Relaxed structures: KCoO2

Biaxial strain was applied to KCoO2 in the (001) plane. Positive strain is tensile. Indices refer to the conventional cell of the ordered crystal (I-42d). The atoms and the rest of the lattice relaxed, so that the only stress is the imposed one.

KCoO2 (I-4), -1.5% biaxial strain in the (001) plane, spin-polarized, relaxed in PBE (VASP):
{"group": "I-42d", "cell": {"a": 5.678, "c": 7.504}, "sites": [["Co", "4b", 0, 0, 0.5], ["K", "4a", 0, 0, 0], ["O", "8d", 0.122, 0.25, 0.625]]}

KCoO2 (I-4), -0.75% biaxial strain in the (001) plane, spin-polarized, relaxed in PBE (VASP):
{"group": "I-42d", "cell": {"a": 5.721, "c": 7.383}, "sites": [["Co", "4b", 0, 0, 0.5], ["K", "4a", 0, 0, 0], ["O", "8d", 0.1214, 0.25, 0.625]]}

KCoO2 (I-4), +0.75% biaxial strain in the (001) plane, spin-polarized, relaxed in PBE (VASP):
{"group": "I-42d", "cell": {"a": 5.808, "c": 7.18}, "sites": [["Co", "4b", 0, 0, 0.5], ["K", "4a", 0, 0, 0], ["O", "8d", 0.1191, 0.25, 0.625]]}

KCoO2 (I-4), +1.5% biaxial strain in the (001) plane, spin-polarized, relaxed in PBE (VASP) (doubtful):
{"group": "I-4", "cell": {"a": 5.851, "c": 7.09}, "sites": [["Co", "2b", 0, 0, 0.5], ["Co", "2c", 0, 0.5, 0.25], ["K", "2a", 0, 0, 0], ["K", "2d", 0, 0.5, 0.75], ["O", "8g", 0.1178, 0.7502, 0.3747]]}

KCoO2 (I-4), +1.5% biaxial strain in the (001) plane, other dimensions held, spin-polarized, relaxed in PBE (VASP):
{"group": "I-42d", "cell": {"a": 5.851, "c": 7.278}, "sites": [["Co", "4b", 0, 0, 0.5], ["K", "4a", 0, 0, 0], ["O", "8d", 0.1147, 0.25, 0.625]]}
